Tetragonal EuPbTi2O6 from first principles

EuPbTi2O6 was modelled from EuSrTi2O6 (P4/mmm; itself made from EuTiO3 by substitution) by replacing Sr by Pb.

PBEsol: plane-wave DFT (VASP), gave the structure
MACE-MPA-0: machine-learned potential, relaxed for itself

Computing times, on virtual CPUs of a shared server
Method | k-points | One run
PBEsol (VASP) | 8×8×4 | 7.3 min on 16 CPUs
revTPSS (VASP) | 8×8×4 | 37 min on 6 CPUs
MACE-MPA-0 | n/a | under 1 s on 1 CPU
One run is the wall time to compute the 10-atom cell from scratch, at fixed geometry with those k-points, plus any analysis of its bands, orbitals and charges, which differs between methods.

A machine-learned potential finds that this structure, once disturbed, distorts and gains at least 5 meV per atom. The density of states is a broadened average over interpolated bands, and can be 20% or more from the value at the Fermi level itself. The orbitals' densities at the program's own Fermi level add up to more than the PBEsol density of states. Two such values in three are over 10% too low, and some by half. PBEsol often misses the gap of magnetic compounds like this one. PBEsol: Without U the 4f levels lie too near the Fermi level. The spins were started parallel, and another order may lie lower.

Tetragonal, P4/mmm (No. 123), with a = 3.898 Å, c = 7.806 Å
O 1c (1/2, 1/2, 0), 4i (0, 1/2, 0.239), 1d (1/2, 1/2, 1/2)
Ti 2h (1/2, 1/2, 0.247)
Pb 1b (0, 0, 1/2)
Eu 1a (0, 0, 0)

Property | PBEsol | MACE-MPA-0
Formation energy (eV/atom) | −2.857 | −2.878
Spin moment per atom (μB) | 0.68 | n/a
Volume per atom (Å³) | 11.86 | 12.37
Bulk modulus (GPa) | n/a | 179
Density of states at E_F (states/eV per atom) | 0.64 | n/a

It has no band gap in PBEsol, and the states at the Fermi level are mainly Eu f.

At 0 K, MACE-MPA-0 finds it unstable, with imaginary vibration at the zone centre (down to 96i cm⁻¹).